Relaxed structures: SnS

Sheets with different numbers of (100) layers were taken from layered SnS, stacked as in the bulk. Each sheet stands free in vacuum, and its atoms and in-plane lattice relaxed.

A sheet of SnS (Pnma), 1 layer, relaxed in rVV10:
4
Lattice="4.1063 0 0 0 4.3021 0 0 0 15.9599" pbc="T T F"
Sn 1.027 3.794 6.522
S 3.08 1.974 6.842
S 1.027 4.125 9.118
Sn 3.08 1.643 9.438

A sheet of SnS (Pnma), 2 layers, relaxed in rVV10:
8
Lattice="4.0878 0 0 0 4.3611 0 0 0 21.7252" pbc="T T F"
Sn 1.022 3.88 6.526
S 3.066 2.077 6.824
S 1.022 4.257 9.137
Sn 3.066 1.682 9.446
Sn 1.022 2.679 12.279
S 3.066 0.104 12.588
S 1.022 2.284 14.902
Sn 3.066 0.482 15.199

A sheet of SnS (Pnma), 3 layers, relaxed in rVV10:
12
Lattice="4.0803 0 0 0 4.3839 0 0 0 27.4905" pbc="T T F"
Sn 1.02 3.861 6.531
S 3.06 2.06 6.826
S 1.02 4.251 9.143
Sn 3.06 1.652 9.452
Sn 1.02 2.72 12.268
S 3.06 0.101 12.581
S 1.02 2.293 14.909
Sn 3.06 0.528 15.223
Sn 1.02 3.844 18.039
S 3.06 2.059 18.347
S 1.02 4.252 20.664
Sn 3.06 1.669 20.96
